Relaxed structures: ZnCl2

Biaxial strain was applied to a sheet of ZnCl2 in its plane. Positive strain is tensile. Only the atoms relaxed in the strained cells.

A sheet of ZnCl2, relaxed in PBEsol (GPAW):
3
Lattice="3.5139 0 0 -1.757 3.0431 0 0 0 15.7485" pbc="T T F"
Cl 1.757 1.014 6.511
Zn 0 0 7.874
Cl 0 2.029 9.237

A sheet of ZnCl2, relaxed in PBEsol+U (VASP):
3
Lattice="3.4823 0 0 -1.7411 3.0157 0 0 0 15.7485" pbc="T T F"
Cl 1.741 1.005 6.528
Zn 0 0 7.874
Cl 0 2.01 9.221

A sheet of ZnCl2, relaxed in LDA (CP2K):
3
Lattice="3.479 0 0 -1.7395 3.0129 0 0 0 15.7485" pbc="T T F"
Cl 1.739 1.004 6.521
Zn 0 0 7.874
Cl 0 2.009 9.228

A sheet of ZnCl2, -0.75% biaxial strain in its plane, relaxed in PBEsol (GPAW):
3
Lattice="3.4876 0 0 -1.7438 3.0204 0 0 0 15.7485" pbc="T T F"
Cl 1.744 1.007 6.501
Zn 0 0 7.874
Cl 0 2.014 9.248

A sheet of ZnCl2, -0.75% biaxial strain in its plane, relaxed in PBEsol+U (VASP):
3
Lattice="3.456 0 0 -1.728 2.993 0 0 0 15.7485" pbc="T T F"
Cl 1.728 0.998 6.518
Zn 0 0 7.874
Cl 0 1.995 9.231

A sheet of ZnCl2, -0.75% biaxial strain in its plane, relaxed in r2SCAN (GPAW):
3
Lattice="3.5188 0 0 -1.7594 3.0473 0 0 0 15.7485" pbc="T T F"
Cl 1.759 1.016 6.501
Zn 0 0 7.874
Cl 0 2.032 9.248

A sheet of ZnCl2, -0.75% biaxial strain in its plane, relaxed in LDA (CP2K):
3
Lattice="3.4531 0 0 -1.7265 2.9904 0 0 0 15.7485" pbc="T T F"
Cl 1.727 0.997 6.51
Zn 0 0 7.874
Cl 0 1.994 9.238

A sheet of ZnCl2, +0.75% biaxial strain in its plane, relaxed in PBEsol (GPAW):
3
Lattice="3.5403 0 0 -1.7702 3.066 0 0 0 15.7485" pbc="T T F"
Cl 1.77 1.022 6.522
Zn 0 0 7.874
Cl 0 2.044 9.226

A sheet of ZnCl2, +0.75% biaxial strain in its plane, relaxed in PBEsol+U (VASP):
3
Lattice="3.5082 0 0 -1.7541 3.0382 0 0 0 15.7485" pbc="T T F"
Cl 1.754 1.013 6.538
Zn 0 0 7.874
Cl 0 2.025 9.211

A sheet of ZnCl2, +0.75% biaxial strain in its plane, relaxed in LDA (CP2K):
3
Lattice="3.5053 0 0 -1.7526 3.0356 0 0 0 15.7485" pbc="T T F"
Cl 1.753 1.012 6.532
Zn 0 0 7.874
Cl 0 2.024 9.217

A sheet of ZnCl2, +1.5% biaxial strain in its plane, relaxed in PBEsol (GPAW):
3
Lattice="3.5667 0 0 -1.7833 3.0888 0 0 0 15.7485" pbc="T T F"
Cl 1.783 1.03 6.533
Zn 0 0 7.874
Cl 0 2.059 9.216

A sheet of ZnCl2, +1.5% biaxial strain in its plane, relaxed in PBEsol+U (VASP):
3
Lattice="3.5344 0 0 -1.7672 3.0608 0 0 0 15.7485" pbc="T T F"
Cl 1.767 1.02 6.548
Zn 0 0 7.874
Cl 0 2.041 9.201

A sheet of ZnCl2, +1.5% biaxial strain in its plane, relaxed in r2SCAN (GPAW):
3
Lattice="3.5985 0 0 -1.7993 3.1164 0 0 0 15.7485" pbc="T T F"
Cl 1.799 1.039 6.529
Zn 0 0 7.874
Cl 0 2.078 9.22

A sheet of ZnCl2, +1.5% biaxial strain in its plane, relaxed in LDA (CP2K):
3
Lattice="3.5313 0 0 -1.7657 3.0582 0 0 0 15.7485" pbc="T T F"
Cl 1.766 1.019 6.543
Zn 0 0 7.874
Cl 0 2.039 9.206
